Relaxed structures: ScSb

In ScSb, every Sb atom was replaced by N, P or As. Each began in the structure of ScSb, and the atoms and the lattice relaxed within its symmetry.

ScAs (Fm-3m), held on the lattice of ScSb, relaxed in PBE (VASP):
{"group": "Fm-3m", "cell": {"a": 5.891}, "sites": [["As", "4a", 0, 0, 0], ["Sc", "4b", 0, 0, 0.5]]}
